Relaxed structures: HfO2

Films of HfO2 with (001) faces were cut to different thicknesses. Each has the bulk's composition, and bare surfaces. The in-plane lattice was held at the bulk's, and all atoms relaxed.

The (001) surface of HfO2 (P21/c), 13.2 Å film, relaxed in PBE:
30
Lattice="5.1613 0 0 0 5.2116 0 0 0 25.9447" pbc="T T F"
O 3.201 4.144 6.624
O 0.828 1.601 6.867
Hf 4.457 2.884 7.517
Hf 2.027 0.249 7.705
O 0.591 4.161 8.278
O 3.622 1.322 8.608
O 3.394 3.821 9.254
O 1.298 1 9.633
Hf 4.869 4.969 10.13
Hf 2.552 2.352 10.469
O 0.961 3.605 10.939
O 4.129 1.28 11.393
O 3.752 3.942 11.871
O 1.757 1.595 12.331
Hf 0.137 2.832 12.78
Hf 3.007 0.226 13.165
O 1.387 4.201 13.613
O 4.554 1.336 14.074
O 4.176 3.886 14.552
O 2.182 0.999 15.005
Hf 0.592 4.958 15.476
Hf 3.436 2.363 15.815
O 1.846 3.606 16.312
O 4.911 1.215 16.691
O 4.683 3.928 17.337
O 2.553 1.555 17.667
Hf 1.117 2.855 18.24
Hf 3.848 0.279 18.428
O 2.316 4.207 19.078
O 5.104 1.538 19.321
